CuMnV2Se7 (C2)

CuMnV2Se7 was built from CuMnV2S7 (C2; itself made from Mn2V2O7 by substitution) by replacing S by Se.

PBEsol: plane-wave DFT (VASP), gave the structure
PET-OMat-S: machine-learned potential, relaxed for itself

Computing times, on virtual CPUs of a shared server
Method | k-points | One run
PBEsol (VASP) | 6×6×5 | 3.6 min on 12 CPUs
PET-OMat-S | n/a | under 1 s on 1 CPU
One run is the wall time to compute the 11-atom cell from scratch, at fixed geometry with those k-points, plus any analysis of its bands, orbitals and charges, which differs between methods.

The density of states is a broadened average over interpolated bands, and can be 20% or more from the value at the Fermi level itself. The formation energy's elemental references include antiferromagnetic fcc Mn. The spins were started parallel, and another order may lie lower.

The crystal is monoclinic (C2). Its primitive cell in POSCAR format:
CuMnV2Se7
1.0
3.6318 -5.3654 0.1047
3.6318 5.3654 0.1047
-1.0065 0 6.3468
Se V Mn Cu
7 2 1 1
Direct
0.4997 0.5003 0.5
0.045 0.4368 0.7644
0.5632 0.955 0.2356
0.4403 0.0555 0.7825
0.9445 0.5597 0.2175
0.0833 0.0856 0.2369
0.9144 0.9167 0.7631
0.7895 0.7912 0.401
0.2088 0.2105 0.599
0.8091 0.1909 0
0.2022 0.7978 0

At 0 K, PET-OMat-S finds no imaginary vibration at the zone centre.

Formation energy (eV/atom): PBEsol gives −0.290, PET-OMat-S gives −0.331
Spin moment per atom (μB): PBEsol gives 0.38
Volume per atom (Å³): PBEsol gives 22.59, PET-OMat-S gives 23.90
Bulk modulus (GPa): PET-OMat-S gives 36
Density of states within 0.4 eV of E_F (states/eV per atom): PBEsol gives 0.58

It has no band gap in PBEsol, and the states at the Fermi level are mainly V d and Se p.